Relaxed structures: TiPd3

The amount of Pt in TiPd3 was varied, by putting it in place of one Pd atom in cells of 64, 32 and 16 atoms. In each cell the atoms and the lattice relaxed.

TiPd3 (Pm-3m), relaxed in LDA (VASP):
{"group": "Pm-3m", "cell": {"a": 3.836}, "sites": [["Pd", "3c", 0, 0.5, 0.5], ["Ti", "1a", 0, 0, 0]]}

TiPd3 (Pm-3m), relaxed in r2SCAN+SOC (our DFT code):
{"group": "Pm-3m", "cell": {"a": 3.892}, "sites": [["Pd", "3c", 0, 0.5, 0.5], ["Ti", "1a", 0, 0, 0]]}

TiPd3 (Pm-3m), relaxed in optB88-vdW (CP2K):
{"group": "Pm-3m", "cell": {"a": 3.93}, "sites": [["Pd", "3c", 0, 0.5, 0.5], ["Ti", "1a", 0, 0, 0]]}

Pt substituting for Pd in TiPd3 (Pm-3m), 2.08% Pt, relaxed in r2SCAN (our DFT code):
{"group": "I4/mmm", "cell": {"a": 11.006, "c": 15.592}, "sites": [["Pd", "2b", 0, 0, 0.5], ["Pd", "4c", 0, 0.5, 0], ["Pd", "4d", 0, 0.5, 0.25], ["Pd", "4e", 0, 0, 0.2509], ["Pd", "8f", 0.25, 0.25, 0.25], ["Pd", "8h", 0.25, 0.25, 0.5], ["Pd", "16m", 0.125, 0.125, 0.1257], ["Pd", "16m", 0.1251, 0.1251, 0.3752], ["Pd", "32o", 0.125, 0.375, 0.125], ["Pt", "2a", 0, 0, 0], ["Ti", "8i", 0, 0.2486, 0], ["Ti", "8j", 0, 0.2503, 0.5], ["Ti", "16n", 0, 0.2502, 0.2504]]}

Pt substituting for Pd in TiPd3 (Pm-3m), 2.08% Pt, relaxed in PBEsol (our DFT code):
{"group": "I4/mmm", "cell": {"a": 10.935, "c": 15.486}, "sites": [["Pd", "2b", 0, 0, 0.5], ["Pd", "4c", 0, 0.5, 0], ["Pd", "4d", 0, 0.5, 0.25], ["Pd", "4e", 0, 0, 0.2507], ["Pd", "8f", 0.25, 0.25, 0.25], ["Pd", "8h", 0.2499, 0.2499, 0.5], ["Pd", "16m", 0.125, 0.125, 0.1256], ["Pd", "16m", 0.1251, 0.1251, 0.3751], ["Pd", "32o", 0.125, 0.375, 0.125], ["Pt", "2a", 0, 0, 0], ["Ti", "8i", 0, 0.249, 0], ["Ti", "8j", 0, 0.2502, 0.5], ["Ti", "16n", 0, 0.2501, 0.2503]]}

Pt substituting for Pd in TiPd3 (Pm-3m), 4.17% Pt, relaxed in r2SCAN (our DFT code):
{"group": "P4/mmm", "cell": {"a": 7.779, "c": 7.806}, "sites": [["Pd", "1b", 0, 0, 0.5], ["Pd", "1c", 0.5, 0.5, 0], ["Pd", "1d", 0.5, 0.5, 0.5], ["Pd", "2e", 0, 0.5, 0.5], ["Pd", "2f", 0, 0.5, 0], ["Pd", "8s", 0, 0.2502, 0.251], ["Pd", "8t", 0.2501, 0.5, 0.2499], ["Pt", "1a", 0, 0, 0], ["Ti", "4j", 0.2489, 0.2489, 0], ["Ti", "4k", 0.2504, 0.2504, 0.5]]}

Pt substituting for Pd in TiPd3 (Pm-3m), 4.17% Pt, relaxed in PBEsol (our DFT code):
{"group": "P4/mmm", "cell": {"a": 7.73, "c": 7.751}, "sites": [["Pd", "1b", 0, 0, 0.5], ["Pd", "1c", 0.5, 0.5, 0], ["Pd", "1d", 0.5, 0.5, 0.5], ["Pd", "2e", 0, 0.5, 0.5], ["Pd", "2f", 0, 0.5, 0], ["Pd", "8s", 0, 0.2502, 0.2508], ["Pd", "8t", 0.2501, 0.5, 0.25], ["Pt", "1a", 0, 0, 0], ["Ti", "4j", 0.2492, 0.2492, 0], ["Ti", "4k", 0.2503, 0.2503, 0.5]]}

Pt substituting for Pd in TiPd3 (Pm-3m), 8.33% Pt, relaxed in r2SCAN (our DFT code):
{"group": "I4/mmm", "cell": {"a": 7.774, "c": 7.824}, "sites": [["Pd", "2b", 0, 0, 0.5], ["Pd", "4c", 0, 0.5, 0], ["Pd", "16n", 0, 0.2501, 0.2511], ["Pt", "2a", 0, 0, 0], ["Ti", "8h", 0.2486, 0.2486, 0]]}

Pt substituting for Pd in TiPd3 (Pm-3m), 8.33% Pt, relaxed in PBEsol (our DFT code):
{"group": "I4/mmm", "cell": {"a": 7.726, "c": 7.767}, "sites": [["Pd", "2b", 0, 0, 0.5], ["Pd", "4c", 0, 0.5, 0], ["Pd", "16n", 0, 0.2501, 0.2509], ["Pt", "2a", 0, 0, 0], ["Ti", "8h", 0.249, 0.249, 0]]}

Pt substituting for Pd in TiPd3 (Pm-3m), 8.33% Pt, relaxed in LDA (VASP):
{"group": "I4/mmm", "cell": {"a": 7.667, "c": 7.706}, "sites": [["Pd", "2b", 0, 0, 0.5], ["Pd", "4c", 0, 0.5, 0], ["Pd", "16n", 0, 0.2501, 0.251], ["Pt", "2a", 0, 0, 0], ["Ti", "8h", 0.2492, 0.2492, 0]]}

Pt substituting for Pd in TiPd3 (Pm-3m), 8.33% Pt, relaxed in r2SCAN+SOC (our DFT code):
{"group": "I4/mmm", "cell": {"a": 7.772, "c": 7.824}, "sites": [["Pd", "2b", 0, 0, 0.5], ["Pd", "4c", 0, 0.5, 0], ["Pd", "16n", 0, 0.25, 0.251], ["Pt", "2a", 0, 0, 0], ["Ti", "8h", 0.2485, 0.2485, 0]]}

Pt substituting for Pd in TiPd3 (Pm-3m), 8.33% Pt, relaxed in HSE06 (our DFT code):
{"group": "I4/mmm", "cell": {"a": 7.755, "c": 7.813}, "sites": [["Pd", "2b", 0, 0, 0.5], ["Pd", "4c", 0, 0.5, 0], ["Pd", "16n", 0, 0.25, 0.2509], ["Pt", "2a", 0, 0, 0], ["Ti", "8h", 0.2483, 0.2483, 0]]}

Pt substituting for Pd in TiPd3 (Pm-3m), 8.33% Pt, relaxed in optB88-vdW (CP2K):
{"group": "I4/mmm", "cell": {"a": 7.849, "c": 7.893}, "sites": [["Pd", "2b", 0, 0, 0.5], ["Pd", "4c", 0, 0.5, 0], ["Pd", "16n", 0, 0.25, 0.2511], ["Pt", "2a", 0, 0, 0], ["Ti", "8h", 0.2485, 0.2485, 0]]}
